Relaxed structures: Sn2Si5Ge7

The Si and Sn atoms of Sn2Si5Ge7 were arranged in different patterns on the sites that they share. All patterns used one cell of 14 atoms with 7 of these sites, and the atoms and the lattice relaxed.

Sn2Si5Ge7 (Imm2), Imm2 order with 29% unlike pairs, relaxed in PBEsol:
{"group": "Imm2", "cell": {"a": 4.027, "b": 28.309, "c": 5.671}, "sites": [["Ge", "2b", 0, 0.5, 0.74], ["Ge", "4d", 0, 0.0682, 0.7387], ["Ge", "4d", 0, 0.2074, 0.7839], ["Ge", "4d", 0, 0.3654, 0.7364], ["Si", "2a", 0, 0, 0.9963], ["Si", "4d", 0, 0.1353, 0.0003], ["Si", "4d", 0, 0.4322, 0.9974], ["Sn", "4d", 0, 0.2891, 0.0002]]}

Sn2Si5Ge7 (Imm2), Imm2 order with 29% unlike pairs, relaxed in r2SCAN+rVV10:
{"group": "Imm2", "cell": {"a": 4.022, "b": 28.256, "c": 5.67}, "sites": [["Ge", "2a", 0, 0, 0.7407], ["Ge", "4d", 0, 0.1348, 0.7363], ["Ge", "4d", 0, 0.2925, 0.7825], ["Ge", "4d", 0, 0.4316, 0.7393], ["Si", "2b", 0, 0.5, 0.9958], ["Si", "4d", 0, 0.0681, 0.997], ["Si", "4d", 0, 0.3643, 0.0003], ["Sn", "4d", 0, 0.211, 0.0015]]}

Sn2Si5Ge7 (Imm2), Imm2 order with 48% unlike pairs, relaxed in r2SCAN:
{"group": "Imm2", "cell": {"a": 4.03, "b": 28.207, "c": 5.708}, "sites": [["Ge", "2a", 0, 0, 0.7392], ["Ge", "4d", 0, 0.1412, 0.7856], ["Ge", "4d", 0, 0.2802, 0.7346], ["Ge", "4d", 0, 0.4333, 0.7385], ["Si", "2b", 0, 0.5, 0.9989], ["Si", "4d", 0, 0.0679, 0.0006], ["Si", "4d", 0, 0.2143, 0.0003], ["Sn", "4d", 0, 0.3566, 0.0007]]}

Sn2Si5Ge7 (Imm2), Imm2 order with 48% unlike pairs, relaxed in PBEsol:
{"group": "Imm2", "cell": {"a": 4.027, "b": 28.161, "c": 5.696}, "sites": [["Ge", "2b", 0, 0.5, 0.2609], ["Ge", "4d", 0, 0.0667, 0.2615], ["Ge", "4d", 0, 0.22, 0.2659], ["Ge", "4d", 0, 0.359, 0.2143], ["Si", "2a", 0, 0, 0.0004], ["Si", "4d", 0, 0.2859, 0.9996], ["Si", "4d", 0, 0.4322, 0.9991], ["Sn", "4d", 0, 0.1435, 0.9997]]}

Sn2Si5Ge7 (Imm2), Imm2 order with 48% unlike pairs, relaxed in r2SCAN+rVV10:
{"group": "Imm2", "cell": {"a": 4.018, "b": 28.124, "c": 5.69}, "sites": [["Ge", "2a", 0, 0, 0.7392], ["Ge", "4d", 0, 0.1411, 0.7857], ["Ge", "4d", 0, 0.2802, 0.7344], ["Ge", "4d", 0, 0.4333, 0.7386], ["Si", "2b", 0, 0.5, 0.9992], ["Si", "4d", 0, 0.0679, 0.0007], ["Si", "4d", 0, 0.2142, 0.0003], ["Sn", "4d", 0, 0.3566, 0.0004]]}

Sn2Si5Ge7 (Imm2), Imm2 order with 43% unlike pairs, relaxed in r2SCAN:
{"group": "Imm2", "cell": {"a": 4.031, "b": 28.231, "c": 5.707}, "sites": [["Ge", "2b", 0, 0.5, 0.7364], ["Ge", "4d", 0, 0.0727, 0.7849], ["Ge", "4d", 0, 0.214, 0.7388], ["Ge", "4d", 0, 0.3491, 0.7362], ["Si", "2a", 0, 0, 0.0057], ["Si", "4d", 0, 0.1462, 0.9994], ["Si", "4d", 0, 0.2823, 0.9963], ["Sn", "4d", 0, 0.4249, 0.0026]]}

Sn2Si5Ge7 (Imm2), Imm2 order with 43% unlike pairs, relaxed in PBEsol:
{"group": "Imm2", "cell": {"a": 4.028, "b": 28.193, "c": 5.692}, "sites": [["Ge", "2a", 0, 0, 0.2633], ["Ge", "4d", 0, 0.1512, 0.2642], ["Ge", "4d", 0, 0.2861, 0.2617], ["Ge", "4d", 0, 0.4273, 0.2148], ["Si", "2b", 0, 0.5, 0.9941], ["Si", "4d", 0, 0.218, 0.0031], ["Si", "4d", 0, 0.3538, 0.0005], ["Sn", "4d", 0, 0.0754, 0.9978]]}

Sn2Si5Ge7 (Imm2), Imm2 order with 43% unlike pairs, relaxed in r2SCAN+rVV10:
{"group": "Imm2", "cell": {"a": 4.019, "b": 28.149, "c": 5.689}, "sites": [["Ge", "2a", 0, 0, 0.2634], ["Ge", "4d", 0, 0.151, 0.2639], ["Ge", "4d", 0, 0.2861, 0.2613], ["Ge", "4d", 0, 0.4273, 0.215], ["Si", "2b", 0, 0.5, 0.9943], ["Si", "4d", 0, 0.2178, 0.0035], ["Si", "4d", 0, 0.3539, 0.0006], ["Sn", "4d", 0, 0.0752, 0.9976]]}
